Crystal record: K3VB2O6 (Pnnm)

The starting structure is that of K3YB2O6 (Pnnm), with Y replaced by V.

VASP relaxed the atoms and the lattice in PBE+U, with PBE PAW potentials (B, O, K_sv, V_pv), a 520 eV cutoff, Gaussian smearing of 0.05 eV, U = 3.25 eV on V d and 4×3×4 k-points along the computed cell's own vectors. r2SCAN was run once at that geometry, with no U, from the same starting spins. The spins are collinear and spin–orbit coupling is left out, so no moment has an orbital part. An atom's moment is the part within a sphere round it, so the atoms' moments needn't add up to the cell's. In a test, such moments on V to Ni lay typically 0.2 to 0.4 μB from measured ordered moments. In a test, a search of spin orders like the one below ended with antiparallel spins for three in four known antiferromagnets, and with parallel ones for seven in eight ferromagnets.

Computing times, on virtual CPUs of a shared Intel Xeon server
Method | k-points | Work | Runs | Total CPU time
PBE+U (VASP) | 4×3×4 | 1 cell of 24 atoms, relaxed | 4 | 2.4 h
r2SCAN (VASP) | 4×3×4 | 1 cell of 24 atoms, fixed geometry | 1 | 84 min
A total includes any relaxation, mostly from another method's geometry, and further runs for band edges, spin states, other properties or references, whose cells and meshes can differ.

The PBE+U formation energy is against the pure elements, each relaxed by the same method but with no U on V. It includes the fitted corrections of Wang et al. (2021) that the Materials Project uses: −0.687 eV for each O and −1.700 eV for each V. In a test on known compounds, such values lay typically 0.05 eV per atom from measured enthalpies, and over 0.18 in one case of ten. It doesn't show whether the crystal is stable against other compounds.

The crystal is orthorhombic, Pnnm (No. 58), with a = 6.628 Å, b = 9.099 Å, c = 5.312 Å. These and the sites are of the conventional cell, and the computed one has 24 atoms.

Element | Site | Position | Spin moment in PBE+U (μB) | Spin moment in r2SCAN (μB)
B | 4g | 0.2235, 0.6660, 0 | 0.00 | 0.00
O | 8h | 0.3195, 0.0942, 0.2726 | −0.01 | −0.01
O | 4g | 0.6893, 0.1956, 0 | 0.01 | 0.01
K | 4g | 0.2348, 0.3330, 0 | 0.00 | 0.00
K | 2a | 0, 0, 0 | 0.00 | 0.00
V | 2d | 1/2, 0, 0 | 1.89 | 1.86

Property | Method and value
Net spin moment of the 24-atom cell | PBE+U gives 4.00 μB, r2SCAN gives 4.00 μB
Formation energy | PBE+U gives −2.465 eV/atom
Volume | PBE+U gives 13.35 Å³ per atom

In PBE+U the state given has parallel spins, and a gap at the computed k-points. Its spins started with sizes of 3 μB on V. The crystal was first relaxed from a start with parallel spins, and one other pattern of signs was then tried at that geometry. The first state is the one given. The other had antiparallel spins that cancel, and lay within 1 meV per atom of V of it, above or below. So small a difference leaves the true order open. The relaxation kept the symmetry of the atoms and their starting spins. Any distortions of under 0.02 Å were then averaged out.